Relaxed structures: Ga3AlP2As2

One point defect at a time was put into Ga3AlP2As2: Ga vacancy (site 1 of 3); Al-on-Ga antisite (site 2 of 3); Li interstitial. The perfect cell has 32 atoms. Its lattice was held, and the atoms relaxed.

Ga3AlP2As2 (Pm), relaxed in r2SCAN:
{"group": "Pm", "cell": {"a": 5.553, "b": 3.935, "c": 7.875, "beta": 90.02}, "sites": [["Al", "1b", 0.4925, 0.5, 0.2433], ["As", "1a", 0.7505, 0, 0.2465], ["As", "1b", 0.2505, 0.5, 0.5035], ["Ga", "1a", 0.0078, 0, 0.993], ["Ga", "1a", 0.9919, 0, 0.5074], ["Ga", "1b", 0.5075, 0.5, 0.7565], ["P", "1a", 0.7494, 0, 0.7538], ["P", "1b", 0.2499, 0.5, 0.996]]}

Ga3AlP2As2 (Pm), relaxed in r2SCAN+D4:
{"group": "Pm", "cell": {"a": 5.532, "b": 3.92, "c": 7.845, "beta": 90.03}, "sites": [["Al", "1b", 0.4925, 0.5, 0.2433], ["As", "1a", 0.7507, 0, 0.2464], ["As", "1b", 0.2506, 0.5, 0.5036], ["Ga", "1a", 0.0079, 0, 0.993], ["Ga", "1a", 0.9918, 0, 0.5074], ["Ga", "1b", 0.5075, 0.5, 0.7565], ["P", "1a", 0.7493, 0, 0.7539], ["P", "1b", 0.2498, 0.5, 0.996]]}

A neutral Ga vacancy (site 1 of 3) in Ga3AlP2As2 (Pm), 32-atom cell, spin-polarized, relaxed in r2SCAN:
31
Lattice="-5.553 7.8703 -0.0012 -5.553 -7.8703 -0.0012 -5.5513 0 7.8733" pbc="T T T"
P -4.21 -5.925 0.024
P -4.163 -1.962 0.029
P -4.163 1.962 0.029
P -4.21 5.925 0.024
Ga -5.486 -3.955 0.051
Ga -5.509 0 0.055
Ga -5.486 3.955 0.051
Ga -8.271 -5.908 1.899
P -6.941 -3.933 1.929
Ga -8.317 -1.963 1.873
P -6.959 0 1.933
P -1.4 0 1.929
Ga -8.317 1.963 1.873
P -6.941 3.933 1.929
Ga -8.271 5.908 1.899
Ga -11.149 0 3.846
Ga -5.6 -3.942 3.878
As -9.693 -1.958 3.908
As -4.161 -1.961 3.906
Ga -5.622 0 3.902
As -9.693 1.958 3.908
As -4.161 1.961 3.906
Ga -5.6 3.942 3.878
As -12.487 -3.926 5.937
As -12.493 0 5.924
As -12.487 3.926 5.937
Al -8.404 -5.912 5.984
Al -8.338 -1.949 5.975
As -6.868 0 6.012
Al -8.338 1.949 5.975
Al -8.404 5.912 5.984

A neutral Ga vacancy (site 1 of 3) in Ga3AlP2As2 (Pm), 32-atom cell, spin-polarized, relaxed in PBEsol:
31
Lattice="-5.5405 7.8577 -0.0013 -5.5405 -7.8577 -0.0013 -5.5387 0 7.8625" pbc="T T T"
P -4.25 -5.963 0.029
P -4.151 -1.958 0.029
P -4.151 1.958 0.029
P -4.25 5.963 0.029
Ga -5.466 -3.953 0.05
Ga -5.498 0 0.059
Ga -5.466 3.953 0.05
P -1.337 0 1.841
Ga -8.236 -5.922 1.89
P -6.932 -3.928 1.919
Ga -8.31 -1.96 1.858
P -6.951 0 1.935
Ga -8.31 1.96 1.858
P -6.932 3.928 1.919
Ga -8.236 5.922 1.89
Ga -11.146 0 3.815
Ga -5.59 -3.935 3.869
As -4.151 -1.951 3.893
As -9.67 -1.947 3.903
Ga -5.636 0 3.921
As -9.67 1.947 3.903
As -4.151 1.951 3.893
Ga -5.59 3.935 3.869
As -12.463 -3.924 5.931
As -12.468 0 5.913
As -12.463 3.924 5.931
Al -8.405 -5.903 5.988
Al -8.302 -1.91 5.97
Al -8.302 1.91 5.97
Al -8.405 5.903 5.988
As -6.757 0 6.113

A neutral Ga vacancy (site 1 of 3) in Ga3AlP2As2 (Pm), 32-atom cell, spin-polarized, relaxed in r2SCAN+D4:
31
Lattice="-5.5319 7.8404 -0.0012 -5.5319 -7.8404 -0.0012 -5.5301 0 7.8436" pbc="T T T"
P -4.209 -5.916 0.024
Ga -5.466 -3.941 0.05
P -4.147 -1.955 0.027
P -4.147 1.955 0.027
Ga -5.466 3.941 0.05
P -4.209 5.916 0.024
Ga -5.489 0 0.055
Ga -8.235 -5.888 1.888
P -6.917 -3.915 1.92
Ga -8.29 -1.952 1.865
P -6.934 0 1.928
P -1.38 0 1.908
Ga -8.29 1.952 1.865
P -6.917 3.915 1.92
Ga -8.235 5.888 1.888
Ga -11.107 0 3.83
Ga -5.579 -3.927 3.863
As -4.143 -1.952 3.888
As -9.655 -1.95 3.896
Ga -5.604 0 3.893
As -9.655 1.95 3.896
As -4.143 1.952 3.888
Ga -5.579 3.927 3.863
As -12.442 -3.91 5.914
As -12.446 0 5.901
As -12.442 3.91 5.914
Al -8.378 -5.892 5.962
Al -8.299 -1.935 5.954
As -6.817 0 6.015
Al -8.299 1.935 5.954
Al -8.378 5.892 5.962

A neutral Al-on-Ga antisite (site 2 of 3) in Ga3AlP2As2 (Pm), 32-atom cell, relaxed in r2SCAN:
32
Lattice="-5.553 7.8703 -0.0012 -5.553 -7.8703 -0.0012 -5.5513 0 7.8733" pbc="T T T"
P -9.719 -1.968 0.03
P -4.166 -1.968 0.029
P -9.719 1.968 0.03
P -4.166 1.968 0.029
Ga -5.51 -3.935 0.054
Ga -11.064 0 0.05
Ga -5.51 0 0.057
Ga -5.51 3.935 0.054
Ga -8.29 -5.901 1.913
P -6.943 -3.936 1.937
Ga -8.285 -1.969 1.915
P -6.944 0 1.939
P -1.394 0 1.937
Ga -8.285 1.969 1.915
P -6.943 3.936 1.937
Ga -8.29 5.901 1.913
Ga -5.596 -3.934 3.879
As -9.713 -1.966 3.906
As -4.161 -1.967 3.909
Al -11.152 0 3.879
Ga -5.597 0 3.879
As -9.713 1.966 3.906
As -4.161 1.967 3.909
Ga -5.596 3.934 3.879
As -12.49 -3.934 5.932
As -12.489 0 5.932
As -6.938 0 5.931
As -12.49 3.934 5.932
Al -8.37 -5.904 5.959
Al -8.369 -1.97 5.955
Al -8.369 1.97 5.955
Al -8.37 5.904 5.959

A neutral Al-on-Ga antisite (site 2 of 3) in Ga3AlP2As2 (Pm), 32-atom cell, relaxed in PBEsol:
32
Lattice="-5.5405 7.8577 -0.0013 -5.5405 -7.8577 -0.0013 -5.5387 0 7.8625" pbc="T T T"
P -9.699 -1.965 0.034
P -4.159 -1.966 0.033
P -9.699 1.965 0.034
P -4.159 1.966 0.033
Ga -5.495 -3.929 0.057
Ga -11.036 0 0.053
Ga -5.495 0 0.061
Ga -5.495 3.929 0.057
Ga -8.269 -5.891 1.908
P -6.929 -3.929 1.933
Ga -8.264 -1.966 1.909
P -6.93 0 1.934
P -1.394 0 1.929
Ga -8.264 1.966 1.909
P -6.929 3.929 1.933
Ga -8.269 5.891 1.908
Ga -5.586 -3.928 3.871
As -9.69 -1.964 3.897
As -4.152 -1.964 3.9
Al -11.13 0 3.87
Ga -5.587 0 3.87
As -9.69 1.964 3.897
As -4.152 1.964 3.9
Ga -5.586 3.928 3.871
As -12.457 -3.928 5.926
Al -8.353 -1.966 5.949
As -12.458 0 5.929
As -6.918 0 5.924
Al -8.353 1.966 5.949
As -12.457 3.928 5.926
Al -8.355 -5.894 5.953
Al -8.355 5.894 5.953

A neutral Al-on-Ga antisite (site 2 of 3) in Ga3AlP2As2 (Pm), 32-atom cell, relaxed in r2SCAN+D4:
32
Lattice="-5.5319 7.8404 -0.0012 -5.5319 -7.8404 -0.0012 -5.5301 0 7.8436" pbc="T T T"
P -9.682 -1.961 0.03
P -4.15 -1.961 0.029
P -9.682 1.961 0.03
P -4.15 1.961 0.029
Ga -5.488 -3.92 0.054
Ga -11.021 0 0.05
Ga -5.488 0 0.057
Ga -5.488 3.92 0.054
Ga -8.258 -5.879 1.906
P -6.917 -3.921 1.93
Ga -8.253 -1.962 1.908
P -6.918 0 1.931
P -1.39 0 1.929
Ga -8.253 1.962 1.908
P -6.917 3.921 1.93
Ga -8.258 5.879 1.906
Ga -5.575 -3.919 3.865
As -9.676 -1.958 3.891
As -4.145 -1.96 3.894
Al -11.11 0 3.864
Ga -5.576 0 3.864
As -9.676 1.958 3.891
As -4.145 1.96 3.894
Ga -5.575 3.919 3.865
Al -8.339 -5.881 5.936
As -12.441 -3.919 5.91
Al -8.337 -1.962 5.932
As -12.441 0 5.91
As -6.911 0 5.909
Al -8.337 1.962 5.932
As -12.441 3.919 5.91
Al -8.339 5.881 5.936

A neutral Li interstitial in Ga3AlP2As2 (Pm), 32-atom cell, relaxed in r2SCAN:
33
Lattice="-5.553 7.8703 -0.0012 -5.553 -7.8703 -0.0012 -5.5513 0 7.8733" pbc="T T T"
Ga -11.014 -0.002 -0.001
Ga -5.461 3.937 0
P -6.92 -3.955 1.877
Ga -8.3 -1.968 1.857
Li -5.52 -1.968 1.887
P -6.92 0.02 1.877
P -1.343 0.003 1.877
Ga -2.708 1.933 1.856
Ga -8.261 2.003 1.854
P -6.896 3.932 1.875
Ga -8.195 5.903 1.852
Ga -11.112 0 3.814
Ga -5.559 3.935 3.815
As -9.664 -5.889 3.851
Ga -5.56 -3.975 3.858
As -9.684 -1.968 3.857
Ga -5.56 0.04 3.858
As -9.664 1.954 3.851
As -9.645 5.903 3.885
Al -8.329 -5.903 5.9
As -12.454 -3.942 5.861
Al -13.855 -1.968 5.939
Al -8.309 -1.968 5.873
As -12.454 0.006 5.861
As -6.902 0.005 5.892
Al -8.329 1.968 5.9
As -12.455 3.93 5.891
Ga -11.013 -3.984 7.829
P -15.242 -1.968 7.839
P -9.66 -1.968 7.819
Ga -11.013 0.049 7.829
P -15.222 1.95 7.84
P -9.669 1.985 7.841

A neutral Li interstitial in Ga3AlP2As2 (Pm), 32-atom cell, relaxed in PBEsol:
33
Lattice="-5.5405 7.8577 -0.0013 -5.5405 -7.8577 -0.0013 -5.5387 0 7.8625" pbc="T T T"
Ga -10.988 -0.001 0.002
Ga -5.447 3.93 0.004
Ga -8.24 2.001 1.85
Ga -8.181 5.893 1.847
P -6.908 -3.951 1.872
Ga -8.276 -1.964 1.853
Li -5.508 -1.964 1.884
P -6.908 0.022 1.872
P -1.342 0.002 1.872
Ga -2.7 1.928 1.851
P -6.883 3.927 1.87
Ga -5.549 -3.965 3.847
As -9.664 -1.964 3.847
Ga -11.09 0 3.805
Ga -5.549 0.036 3.847
As -9.644 1.951 3.841
As -4.103 1.978 3.842
Ga -5.549 3.929 3.806
As -9.619 5.893 3.881
Al -8.315 -5.893 5.894
As -12.42 -3.937 5.854
Al -13.822 -1.964 5.939
Al -8.29 -1.964 5.863
As -12.42 0.008 5.854
As -6.881 0.006 5.885
Al -8.315 1.964 5.894
As -12.422 3.923 5.884
Ga -10.985 -3.975 7.824
P -15.212 -1.964 7.833
P -9.639 -1.964 7.807
Ga -10.985 0.046 7.824
P -15.19 1.946 7.833
P -9.649 1.982 7.834

A neutral Li interstitial in Ga3AlP2As2 (Pm), 32-atom cell, relaxed in r2SCAN+D4:
33
Lattice="-5.5319 7.8404 -0.0012 -5.5319 -7.8404 -0.0012 -5.5301 0 7.8436" pbc="T T T"
Ga -10.973 -0.002 -0.002
Ga -5.441 3.922 0
Ga -2.697 1.925 1.849
Ga -8.229 1.995 1.847
Ga -8.165 5.88 1.845
P -6.895 -3.941 1.869
Ga -8.268 -1.96 1.85
Li -5.499 -1.96 1.881
P -6.895 0.02 1.869
P -1.339 0.003 1.869
P -6.871 3.917 1.868
As -9.626 -5.867 3.836
Ga -5.539 -3.96 3.843
As -9.646 -1.96 3.843
Ga -11.07 0 3.799
Ga -5.539 0.039 3.843
As -9.626 1.946 3.836
Ga -5.538 3.92 3.8
As -9.606 5.88 3.871
As -12.405 -3.927 5.839
As -12.405 0.007 5.839
Al -8.298 -5.88 5.878
Al -13.802 -1.96 5.918
Al -8.277 -1.96 5.85
As -6.874 0.005 5.869
Al -8.298 1.96 5.878
As -12.406 3.915 5.868
Ga -10.972 -3.968 7.8
P -15.185 -1.96 7.81
P -9.623 -1.96 7.79
Ga -10.972 0.047 7.8
P -15.164 1.943 7.811
P -9.632 1.977 7.813
